Tetragonal ScCd4 from first principles

The starting structure is that of ScAg4 (I4/m), with Ag replaced by Cd.

Method
The geometry is from PBEsol (GPAW, 550 eV cutoff) under symmetry constraints. Values from the machine-learned potential MACE-MPA-0 follow a separate relaxation.

Computing times, on virtual CPUs of a shared server
Method | k-points | One run
PBEsol (GPAW) | 10×10×10 | 3.1 min on 4 CPUs
r2SCAN (VASP) | 10×10×10 | not given
MACE-MPA-0 | n/a | under 1 s on 1 CPU
One run is the wall time to compute the 5-atom cell from scratch, at fixed geometry with those k-points, plus any analysis of its bands, orbitals and charges, which differs between methods.

The density of states is a broadened average over interpolated bands, and can be 20% or more from the value at the Fermi level itself.

Structure
data_ScCd4
_symmetry_space_group_name_H-M 'I4/m'
_symmetry_Int_Tables_number 87
_cell_length_a 6.713
_cell_length_b 6.713
_cell_length_c 4.559
_cell_angle_alpha 90
_cell_angle_beta 90
_cell_angle_gamma 90
loop_
_atom_site_label
_atom_site_fract_x
_atom_site_fract_y
_atom_site_fract_z
Sc1 0 0 0
Cd1 0.4214 0.2011 0

Properties
Method | Formation energy (eV/atom) | Volume per atom (Å³) | Bulk modulus (GPa) | Density of states at E_F (states/eV per atom)
PBEsol | −0.132 | 20.54 | n/a | 0.51
MACE-MPA-0 | −0.114 | 22.00 | 49 | n/a

It has no band gap in PBEsol.

Stability
At 0 K, MACE-MPA-0 finds no imaginary vibration in a supercell of 40 atoms.